Relaxed structures: Fe6PtNi

One point defect at a time was put into Fe6PtNi: Ni vacancy; Pt-on-Ni antisite; Ni-on-Pt antisite. The perfect cell has 32 atoms. Its lattice was held, and the atoms relaxed.

A neutral Ni vacancy in Fe6PtNi (P4/mmm), 32-atom cell, spin-polarized, relaxed in PBEsol (VASP):
{"group": "I4/mmm", "cell": {"a": 7.815, "c": 12.368}, "sites": [["Fe", "8f", 0.25, 0.25, 0.25], ["Fe", "8h", 0.2466, 0.2466, 0.5], ["Fe", "16n", 0, 0.2443, 0.1127], ["Fe", "16n", 0, 0.25, 0.3796], ["Ni", "2b", 0, 0, 0.5], ["Ni", "4c", 0, 0.5, 0], ["Pt", "4d", 0, 0.5, 0.25], ["Pt", "4e", 0, 0, 0.2467]]}

A neutral Pt-on-Ni antisite in Fe6PtNi (P4/mmm), 32-atom cell, spin-polarized, relaxed in PBEsol (VASP):
{"group": "I4/mmm", "cell": {"a": 7.815, "c": 12.368}, "sites": [["Fe", "8f", 0.25, 0.25, 0.25], ["Fe", "8h", 0.2482, 0.2482, 0.5], ["Fe", "16n", 0, 0.2473, 0.3813], ["Fe", "16n", 0, 0.2575, 0.1214], ["Ni", "2b", 0, 0, 0.5], ["Ni", "4c", 0, 0.5, 0], ["Pt", "2a", 0, 0, 0], ["Pt", "4d", 0, 0.5, 0.25], ["Pt", "4e", 0, 0, 0.2474]]}

A neutral Ni-on-Pt antisite in Fe6PtNi (P4/mmm), 32-atom cell, spin-polarized, relaxed in PBEsol (VASP) (doubtful: the result may have an error that comes from the set-up or the analysis):
{"group": "I4/mmm", "cell": {"a": 7.815, "c": 12.368}, "sites": [["Fe", "8f", 0.25, 0.25, 0.25], ["Fe", "8h", 0.2482, 0.2482, 0], ["Fe", "16n", 0, 0.2429, 0.1276], ["Fe", "16n", 0, 0.252, 0.3684], ["Ni", "2a", 0, 0, 0], ["Ni", "4d", 0, 0.5, 0.25], ["Ni", "4e", 0, 0, 0.2525], ["Pt", "2b", 0, 0, 0.5], ["Pt", "4c", 0, 0.5, 0]]}
